Orthorhombic Zr2CoNiPd2Ge3 from first principles

Zr2CoNiPd2Ge3 was derived from Ti2CoPd3Ge3 (Amm2; itself made from TiPdGe by substitution) by replacing Ti by Zr, then replacing 33.3% of the Pd by Ni in an ordered pattern.

How was it computed?
r2SCAN: meta-GGA DFT (our DFT code), gave the structure
HSE06: hybrid DFT (our DFT code), relaxed for itself
PBEsol: plane-wave DFT (our DFT code), relaxed for itself

Computing times, on virtual CPUs of a shared AMD EPYC server
Method | k-points | One run
r2SCAN (our DFT code) | 8×6×6 | 2 min on 1 CPU
r2SCAN (VASP) | 8×6×6 | not given
PBEsol (our DFT code) | 8×6×6 | 76 s on 1 CPU
rSCAN (VASP) | 8×6×6 | not given
MGGAC (VASP) | 8×6×6 | not given
HSE06 (our DFT code) | 8×6×6 | 91 s on 8 CPUs
HSE12s (our DFT code) | 8×6×6 | 3.5 min on 8 CPUs
One run is the wall time to compute the 9-atom cell from scratch, at fixed geometry with those k-points, plus any analysis of its bands, orbitals and charges, which differs between methods.

A machine-learned potential finds that this structure, once disturbed, distorts and gains at least 20 meV per atom. The properties listed below are for a state with no moment on Co or Ni. HSE06 tends to make a metal's bands too wide and its moments too large, so a GGA is often nearer to measurement. The density of states is a broadened average over interpolated bands, and can be 20% or more from the value at the Fermi level itself.

Where are the atoms?
data_Zr2CoNiPd2Ge3
_symmetry_space_group_name_H-M 'Amm2'
_symmetry_Int_Tables_number 38
_cell_length_a 4.006
_cell_length_b 10.495
_cell_length_c 6.637
_cell_angle_alpha 90
_cell_angle_beta 90
_cell_angle_gamma 90
loop_
_atom_site_label
_atom_site_fract_x
_atom_site_fract_y
_atom_site_fract_z
Zr1 0 0.308 0.2724
Co1 0 0 0.4811
Ge1 0.5 0.1375 0.4731
Ge2 0 0 0.105
Ni1 0.5 0 0.754
Pd1 0.5 0.1362 0.0845

What does the calculation predict?
Method | Formation energy (eV/atom) | Volume per atom (Å³) | Density of states within 0.4 eV of E_F (states/eV per atom)
r2SCAN | −0.557 | 15.50 | 0.58
HSE06 | −0.594 | 15.38 | 0.43
PBEsol | −0.641 | 15.21 | 0.61

It has no band gap in r2SCAN. It has none in HSE06 or HSE12s either.

What is known of its stability?
At 0 K, the machine-learned potential PET-OMat-S finds it unstable, with imaginary vibration in a supercell of 72 atoms (down to 55i cm⁻¹).